Relaxed structures: Nb3W

In Nb3W, every W atom was replaced by Mo, Ru or Ta. Each began in the structure of Nb3W, and the atoms and the lattice relaxed within its symmetry.

Nb3W (Fm-3m), relaxed in r2SCAN (our DFT code):
{"group": "Fm-3m", "cell": {"a": 6.523}, "sites": [["Nb", "4a", 0, 0, 0], ["Nb", "8c", 0.25, 0.25, 0.25], ["W", "4b", 0, 0, 0.5]]}

Nb3W (Fm-3m), relaxed in LDA (VASP):
{"group": "Fm-3m", "cell": {"a": 6.428}, "sites": [["Nb", "4a", 0, 0, 0], ["Nb", "8c", 0.25, 0.25, 0.25], ["W", "4b", 0, 0, 0.5]]}

Nb3W (Fm-3m), relaxed in SOGGA (VASP):
{"group": "Fm-3m", "cell": {"a": 6.454}, "sites": [["Nb", "4a", 0, 0, 0], ["Nb", "8c", 0.25, 0.25, 0.25], ["W", "4b", 0, 0, 0.5]]}

Nb3W (Fm-3m), relaxed in r2SCAN+SOC (our DFT code):
{"group": "Fm-3m", "cell": {"a": 6.523}, "sites": [["Nb", "4a", 0, 0, 0], ["Nb", "8c", 0.25, 0.25, 0.25], ["W", "4b", 0, 0, 0.5]]}

Nb3W (Fm-3m), relaxed in HSE06 (our DFT code):
{"group": "Fm-3m", "cell": {"a": 6.5}, "sites": [["Nb", "4a", 0, 0, 0], ["Nb", "8c", 0.25, 0.25, 0.25], ["W", "4b", 0, 0, 0.5]]}

Nb3Mo (Fm-3m), relaxed in LDA (VASP):
{"group": "Fm-3m", "cell": {"a": 6.414}, "sites": [["Mo", "4b", 0, 0, 0.5], ["Nb", "4a", 0, 0, 0], ["Nb", "8c", 0.25, 0.25, 0.25]]}

Nb3Mo (Fm-3m), relaxed in SOGGA (VASP):
{"group": "Fm-3m", "cell": {"a": 6.439}, "sites": [["Mo", "4b", 0, 0, 0.5], ["Nb", "4a", 0, 0, 0], ["Nb", "8c", 0.25, 0.25, 0.25]]}

Nb3Mo (Fm-3m), relaxed in r2SCAN+SOC (our DFT code):
{"group": "Fm-3m", "cell": {"a": 6.513}, "sites": [["Mo", "4b", 0, 0, 0.5], ["Nb", "4a", 0, 0, 0], ["Nb", "8c", 0.25, 0.25, 0.25]]}

Nb3Ru (Fm-3m), relaxed in SOGGA (VASP):
{"group": "Fm-3m", "cell": {"a": 6.363}, "sites": [["Nb", "4a", 0, 0, 0], ["Nb", "8c", 0.25, 0.25, 0.25], ["Ru", "4b", 0, 0, 0.5]]}

Nb3Ru (Fm-3m), relaxed in r2SCAN+SOC (our DFT code):
{"group": "Fm-3m", "cell": {"a": 6.432}, "sites": [["Nb", "4a", 0, 0, 0], ["Nb", "8c", 0.25, 0.25, 0.25], ["Ru", "4b", 0, 0, 0.5]]}

Nb3Ta (Fm-3m), relaxed in r2SCAN (our DFT code):
{"group": "Fm-3m", "cell": {"a": 6.608}, "sites": [["Nb", "4a", 0, 0, 0], ["Nb", "8c", 0.25, 0.25, 0.25], ["Ta", "4b", 0, 0, 0.5]]}

Nb3Ta (Fm-3m), relaxed in LDA (VASP):
{"group": "Fm-3m", "cell": {"a": 6.501}, "sites": [["Nb", "4a", 0, 0, 0], ["Nb", "8c", 0.25, 0.25, 0.25], ["Ta", "4b", 0, 0, 0.5]]}

Nb3Ta (Fm-3m), relaxed in SOGGA (VASP):
{"group": "Fm-3m", "cell": {"a": 6.532}, "sites": [["Nb", "4a", 0, 0, 0], ["Nb", "8c", 0.25, 0.25, 0.25], ["Ta", "4b", 0, 0, 0.5]]}

Nb3Ta (Fm-3m), relaxed in r2SCAN+SOC (our DFT code):
{"group": "Fm-3m", "cell": {"a": 6.607}, "sites": [["Nb", "4a", 0, 0, 0], ["Nb", "8c", 0.25, 0.25, 0.25], ["Ta", "4b", 0, 0, 0.5]]}

Nb3Ta (Fm-3m), relaxed in HSE06 (our DFT code):
{"group": "Fm-3m", "cell": {"a": 6.589}, "sites": [["Nb", "4a", 0, 0, 0], ["Nb", "8c", 0.25, 0.25, 0.25], ["Ta", "4b", 0, 0, 0.5]]}
